Crystal record: YSc4N5 (R-3m)

The starting structure is that of ScN (Fm-3m), with 1/5 of the Sc replaced by Y in one ordered arrangement.

Method
PBEsol: plane-wave DFT (Quantum ESPRESSO), gave the structure
PET-OMAD-S: machine-learned potential, relaxed for itself

Computing times, on virtual CPUs of a shared server
Method | k-points | One run
PBEsol (Quantum ESPRESSO) | 8×8×8 | 2.3 min on 8 CPUs
revTPSS (VASP) | 8×8×8 | not given
PET-OMAD-S | n/a | under 1 s on 1 CPU
One run is the wall time to compute the 10-atom cell from scratch, at fixed geometry with those k-points, plus any analysis of its bands, orbitals and charges, which differs between methods.

Properties
Formation energy (eV/atom): PBEsol gives −2.024, PET-OMAD-S gives −2.024
Volume per atom (Å³): PBEsol gives 11.75, PET-OMAD-S gives 11.75
Bulk modulus (GPa): PET-OMAD-S gives 195

It has no band gap in PBEsol.

Stability
At 0 K, PET-OMAD-S finds no imaginary vibration in a supercell of 40 atoms.

Structure
data_YSc4N5
_symmetry_space_group_name_H-M 'R-3m'
_symmetry_Int_Tables_number 166
_cell_length_a 3.215
_cell_length_b 3.215
_cell_length_c 39.374
_cell_angle_alpha 90
_cell_angle_beta 90
_cell_angle_gamma 120
loop_
_atom_site_label
_atom_site_fract_x
_atom_site_fract_y
_atom_site_fract_z
N1 0 0 0.2965
N2 0 0 0.1017
N3 0 0 0.5
Sc1 0 0 0.4026
Sc2 0 0 0.1991
Y1 0 0 0

Y has 6 N at 2.35 Å; Sc has 6 N at 2.25 Å.